Computed properties of Fe5Pt4Ni (P4/mmm)

The starting structure is that of FePt (P4/mmm), with 1/5 of the Pt replaced by Ni in one ordered arrangement.

The DFT code relaxed the cell in PBEsol, with the DFT code's soft PAW datasets, plane waves to 420 eV, Gaussian smearing of 0.1 eV. A copy was also relaxed with the hybrid HSE06 and the machine-learned potential PET-OMat-S.

Computing times, on virtual CPUs of a shared AMD EPYC server
Method | k-points | One run
PBEsol | 11×11×2 | 91 s on 1 CPU
r2SCAN | 11×11×2 | 79 s on 1 CPU
HSE12s | 10×10×2 | 2 min on 12 CPUs
HSE06 | 10×10×2 | 98 s on 12 CPUs
PET-OMat-S | n/a | under 1 s on 1 CPU
PBEsol+DMFT (w2dynamics) | 14×14×2 | not given
One run is the wall time to compute the 10-atom cell from scratch, at fixed geometry with those k-points, plus any analysis of its bands, orbitals and charges, which differs between methods. DMFT's k-points and times are for primitive cells, which can have fewer atoms, and one run covers its bands and all the iterations of its loop.

HSE06 tends to make a metal's bands too wide and its moments too large, so a GGA is often nearer to measurement. Bulk Fe5Pt4Ni was computed with parallel spins. At its relaxed geometry under PBEsol, the lower of two antiparallel starts ends within 15 meV per magnetic atom, so the true order is left open.

The crystal is tetragonal (P4/mmm). Its primitive cell in JSON:
{"lattice_angstrom": [[0.0, 2.6585, 0.0], [0.0, 0.0, 2.6585], [18.3006, 0.0, 0.0]], "species": ["Fe", "Fe", "Fe", "Fe", "Fe", "Ni", "Pt", "Pt", "Pt", "Pt"], "fractional": [[0.0, 0.0, 0.0], [0.0, 0.0, 0.2054], [0.0, 0.0, 0.4107], [0.0, 0.0, 0.5893], [0.0, 0.0, 0.7946], [0.5, 0.5, 0.5], [0.5, 0.5, 0.1029], [0.5, 0.5, 0.3083], [0.5, 0.5, 0.6917], [0.5, 0.5, 0.8971]]}

At 0 K, PBEsol finds no imaginary vibration at the zone centre.

Property | Method and value
Formation energy (eV/atom) | PBEsol gives −0.154, HSE06 gives −0.466, PET-OMat-S gives −0.186
Spin moment per atom (μB) | PBEsol gives 1.61, HSE06 gives 1.92
Volume per atom (Å³) | PBEsol gives 12.93, HSE06 gives 13.78, PET-OMat-S gives 12.88
Bulk modulus (GPa) | PBEsol gives 229, PET-OMat-S gives 209

It has no band gap in PBEsol, and the states at the Fermi level are mainly Fe d. It has none in HSE12s or HSE06 either. Dynamical mean-field theory (PBEsol+DMFT in w2dynamics; U = 6.6 eV and J = 0.82 eV on Fe d; U = 8.5 eV and J = 0.93 eV on Ni d) describes the paramagnet at 600 K. Such results depend on U and J. The paramagnet is a bad metal, in which d electrons of Fe scatter too strongly to form quasiparticles, so it has no mass enhancement. It has unscreened d moments of up to 2.5 μB.